Monoclinic Ho2Cr12As7 from first principles

The starting structure is that of Zr2Fe12P7 (P-6), with Zr replaced by Ho, Fe replaced by Cr, and P replaced by As.

Method
VASP relaxed the atoms and the lattice in PBE, with PBE PAW potentials (Cr_pv, As, Ho_3), a 520 eV cutoff, Gaussian smearing of 0.1 eV and 3×3×7 k-points along the computed cell's own vectors. The spins are collinear and spin–orbit coupling is left out, so no moment has an orbital part. An atom's moment is the part within a sphere round it, so the atoms' moments needn't add up to the cell's. In a test, such moments on V to Ni lay typically 0.2 to 0.4 μB from measured ordered moments. In a test, a search of spin orders like the one below ended with antiparallel spins for three in four known antiferromagnets, and with parallel ones for seven in eight ferromagnets.

Computing times, on virtual CPUs of a shared Intel Xeon server
Method | k-points | Work | Runs | Total CPU time
PBE (VASP) | 3×3×7 | 1 cell of 21 atoms, relaxed | 14 | 15 h
A total includes any relaxation, mostly from another method's geometry, and further runs for band edges, spin states, other properties or references, whose cells and meshes can differ.

The 4f electrons of Ho are frozen in the core, as in Ho³⁺, so no computed moment includes theirs. By Hund's rules the free ion has 10 μB, from spin and orbit together, and a crystal's field can lower that. The PBE formation energy is against the pure elements, each relaxed by the same method, and has no fitted corrections. In a test on known compounds, such values lay typically 0.05 eV per atom from measured enthalpies, and over 0.18 in one case of ten. It doesn't show whether the crystal is stable against other compounds.

Results
Net spin moment of the 21-atom cell, without the 4f electrons of Ho: PBE gives 1.38 μB
Formation energy: PBE gives −0.263 eV/atom
Volume: PBE gives 15.17 Å³ per atom

In PBE the state given has antiparallel spins that don't cancel, and no gap or one of under 0.1 eV. Its spins started with sizes of 3 μB on Cr. The crystal was first relaxed from a start with parallel spins, and two other patterns of signs were then tried at that geometry. The lower lay 22 meV per atom of Cr below the first state, so it was relaxed in its turn and is the one given. The first had antiparallel spins that don't cancel, with a net moment of 8.42 μB for this cell. An order that wasn't tried may lie lower. The relaxation kept the symmetry of the atoms and their starting spins. Any distortions of under 0.02 Å were then averaged out. The crystal started in the space group P-6 and ended in Pm. That change may belong to this one state at 0 K, and need not be seen in a sample.

Structure
The crystal is monoclinic, Pm (No. 6), with a = 9.776 Å, b = 3.817 Å, c = 9.811 Å, β = 119.5°. These and the sites are of the conventional cell, and the computed one has 21 atoms.

Element | Site | Position | Spin moment in PBE, without the 4f electrons of Ho (μB)
Cr | 1a | 0.9363, 0, 0.7035 | −2.21
Cr | 1a | 0.3000, 0, 0.2270 | −2.04
Cr | 1a | 0.7685, 0, 0.0703 | 2.21
Cr | 1a | 0.4559, 0, 0.9465 | −1.61
Cr | 1a | 0.0461, 0, 0.4980 | 1.56
Cr | 1a | 0.5041, 0, 0.5536 | −1.79
Cr | 1b | 0.3677, 1/2, 0.0954 | 2.15
Cr | 1b | 0.9057, 1/2, 0.2757 | −1.96
Cr | 1b | 0.7216, 1/2, 0.6290 | 1.94
Cr | 1b | 0.2104, 1/2, 0.7571 | −2.58
Cr | 1b | 0.2354, 1/2, 0.4464 | 2.77
Cr | 1b | 0.5509, 1/2, 0.7980 | 2.86
As | 1a | 0.1975, 0, 0.9352 | 0.04
As | 1a | 0.0608, 0, 0.2520 | −0.01
As | 1a | 0.7485, 0, 0.8090 | −0.04
As | 1b | 0.6187, 1/2, 0.0917 | −0.02
As | 1b | 0.9111, 1/2, 0.5319 | 0.02
As | 1b | 0.4638, 1/2, 0.3827 | 0.00
As | 1a | 0.3309, 0, 0.6621 | −0.01
Ho | 1a | 0.6639, 0, 0.3360 | −0.02
Ho | 1b | 0.0021, 1/2, 0.9990 | 0.01